Monoclinic SrCrAlO4 from first principles

The starting structure is that of BaGaAlO4 (C2), with Al replaced by Cr, Ga replaced by Al, and Ba replaced by Sr.

VASP relaxed the atoms and the lattice in PBE+U, with PBE PAW potentials (O, Al, Cr_pv, Sr_sv), a 520 eV cutoff, Gaussian smearing of 0.05 eV, U = 3.7 eV on Cr d and 5×5×3 k-points along the computed cell's own vectors. r2SCAN was run once at that geometry, with no U, from the same starting spins. Its potential for Cr has the 3p shell in the core. The spins are collinear and spin–orbit coupling is left out, so no moment has an orbital part. An atom's moment is the part within a sphere round it, so the atoms' moments needn't add up to the cell's. In a test, such moments on V to Ni lay typically 0.2 to 0.4 μB from measured ordered moments. In a test, a search of spin orders like the one below ended with antiparallel spins for three in four known antiferromagnets, and with parallel ones for seven in eight ferromagnets.

Computing times, on virtual CPUs of a shared Intel Xeon server
Method | k-points | Work | Runs | Total CPU time
PBE+U (VASP) | 5×5×3 | 1 cell of 14 atoms, relaxed | 8 | 2.3 h
r2SCAN (VASP) | 5×5×3 | 1 cell of 14 atoms, fixed geometry | 1 | 23 min
A total includes any relaxation, mostly from another method's geometry, and further runs for band edges, spin states, other properties or references, whose cells and meshes can differ.

A machine-learned potential finds that the relaxed structure, once disturbed, distorts and gains about 54 meV per atom or more. The PBE+U formation energy is against the pure elements, each relaxed by the same method but with no U on Cr. It includes the fitted corrections of Wang et al. (2021) that the Materials Project uses: −0.687 eV for each O and −1.999 eV for each Cr. In a test on known compounds, such values lay typically 0.05 eV per atom from measured enthalpies, and over 0.18 in one case of ten. It doesn't show whether the crystal is stable against other compounds.

The crystal is monoclinic, C2 (No. 5), with a = 8.830 Å, b = 5.509 Å, c = 8.734 Å, β = 93.6°. These and the sites are of the conventional cell, and the computed one has 14 atoms.

Element | Site | Position | Spin moment in PBE+U (μB) | Spin moment in r2SCAN (μB)
O | 4c | 0.3063, 0.1120, 0.2558 | −0.01 | 0.02
O | 2b | 0, 0.3357, 1/2 | 0.00 | 0.00
O | 4c | 0.3200, 0.2755, 0.5451 | 0.00 | 0.00
O | 2a | 0, 0.7151, 0 | 0.00 | 0.00
O | 4c | 0.3210, 0.6831, 0.0812 | −0.03 | −0.01
Al | 4c | 0.1713, 0.4925, 0.5535 | 0.00 | 0.00
Cr | 4c | 0.3276, 0.0198, 0.0492 | 2.90 | 2.82
Sr | 4c | 0.4941, 0.4641, 0.2607 | 0.00 | 0.01

Property | Method and value
Net spin moment of the 14-atom cell | PBE+U gives 6.00 μB, r2SCAN gives 6.00 μB
Formation energy | PBE+U gives −2.838 eV/atom
Volume | PBE+U gives 15.14 Å³ per atom

In PBE+U the state given has parallel spins, and a gap at the computed k-points. Its spins started with sizes of 4 μB on Cr. The crystal was first relaxed from a start with parallel spins, and two other patterns of signs were then tried at that geometry. The first state is the one given. The nearest other had antiparallel spins that cancel, and lay within 1 meV per atom of Cr of it, above or below. So small a difference leaves the true order open. The relaxation kept the symmetry of the atoms and their starting spins. Any distortions of under 0.02 Å were then averaged out.